Relaxed structures: SrSnO3

One point defect at a time was put into SrSnO3: Sr vacancy; Sn vacancy; Sr-on-Sn antisite. The perfect cell has 30 atoms. Its lattice was held, and the atoms relaxed.

A neutral Sr-on-Sn antisite in SrSnO3 (Imma), 30-atom cell, spin-polarized, relaxed in PBEsol (VASP):
{"group": "C2/m", "cell": {"a": 9.91, "b": 17.153, "c": 5.773, "beta": 125.63}, "sites": [["O", "4i", 0.2301, 0.5, 0.1259], ["O", "8j", 0.0467, 0.2533, 0.296], ["O", "8j", 0.0517, 0.4162, 0.3036], ["O", "8j", 0.0626, 0.0918, 0.2944], ["O", "8j", 0.2481, 0.3282, 0.835], ["Sn", "2b", 0, 0.5, 0], ["Sn", "4g", 0, 0.1723, 0], ["Sn", "4h", 0, 0.3348, 0.5], ["Sr", "2c", 0, 0, 0.5], ["Sr", "4i", 0.2499, 0, 0.2662], ["Sr", "8j", 0.2496, 0.3326, 0.2599]]}
